Orthorhombic Mg4FeIn from first principles

The starting structure is that of MnCu4In (Cmc21), with Mn replaced by Fe, and Cu replaced by Mg.

VASP relaxed the atoms and the lattice in PBE, with PBE PAW potentials (Mg, Fe_pv, In_d), a 520 eV cutoff, Gaussian smearing of 0.1 eV and 5×3×3 k-points along the computed cell's own vectors. The spins are collinear and spin–orbit coupling is left out, so no moment has an orbital part. An atom's moment is the part within a sphere round it, so the atoms' moments needn't add up to the cell's. In a test, such moments on V to Ni lay typically 0.2 to 0.4 μB from measured ordered moments. In a test, a search of spin orders like the one below ended with antiparallel spins for three in four known antiferromagnets, and with parallel ones for seven in eight ferromagnets.

Computing times, on virtual CPUs of a shared Intel Xeon server
Method | k-points | Work | Runs | Total CPU time
PBE (VASP) | 5×3×3 | 1 cell of 24 atoms, relaxed | 10 | 4.2 h
A total includes any relaxation, mostly from another method's geometry, and further runs for band edges, spin states, other properties or references, whose cells and meshes can differ.

A machine-learned potential finds that the relaxed structure, once disturbed, distorts and gains about 10 meV per atom or more. The atoms moved far, or the cell changed much in shape, as it relaxed. So its bonds may not be those of the starting structure. The PBE formation energy is against the pure elements, each relaxed by the same method, and has no fitted corrections. In a test on known compounds, such values lay typically 0.05 eV per atom from measured enthalpies, and over 0.18 in one case of ten.

The crystal is orthorhombic (Cmcm). Its 24-atom cell in POSCAR format:
Mg4FeIn
1.0
5.8572 0 0
0 0 8.6708
0 -9.8144 0
Mg Fe In
16 4 4
Direct
0.5 0.9456 0.332
0.7462 0.7506 0.0834
0.2538 0.7506 0.0834
0.5 0.4456 0.668
0.2538 0.2506 0.9166
0.7462 0.2506 0.9166
0.5 0.5557 0.332
0.5 0.0557 0.668
0 0.9456 0.832
0.2462 0.7506 0.5834
0.7538 0.7506 0.5834
0 0.4456 0.168
0.7538 0.2506 0.4166
0.2462 0.2506 0.4166
0 0.5557 0.832
0 0.0557 0.168
0.5 0.5006 0
0.5 0.0006 0
0 0.5006 0.5
0 0.0006 0.5
0.5 0.7506 0.8329
0.5 0.2506 0.1671
0 0.7506 0.3329
0 0.2506 0.6671

Spin moments in μB, in the same order of atoms:
PBE: 0.00 0.00 0.00 0.00 0.00 0.00 0.00 0.00 0.00 0.00 0.00 0.00 0.00 0.00 0.00 0.00 2.36 −2.36 −2.36 2.36 0.00 0.00 0.00 0.00

Net spin moment of the 24-atom cell: PBE gives 0.00 μB
Formation energy: PBE gives 0.137 eV/atom
Volume: PBE gives 20.77 Å³ per atom

In PBE the state given has antiparallel spins that cancel, and no gap or one of under 0.1 eV. Its spins started with sizes of 3 μB on Fe. The cell was doubled to hold this order. The crystal was first relaxed from a start with parallel spins, and two other patterns of signs were then tried at that geometry. The lower lay 73 meV per atom of Fe below the first state, so it was relaxed in its turn and is the one given. The first had parallel spins, with a net moment of 8.88 μB for this cell. An order that wasn't tried may lie lower. The relaxation kept the symmetry of the atoms and their starting spins. Any distortions of under 0.02 Å were then averaged out. The crystal started in the space group Cmc21 and ended in Cmcm. That change may belong to this one state at 0 K, and need not be seen in a sample.

As the formation energy is positive, the crystal is unstable against its elements in this method.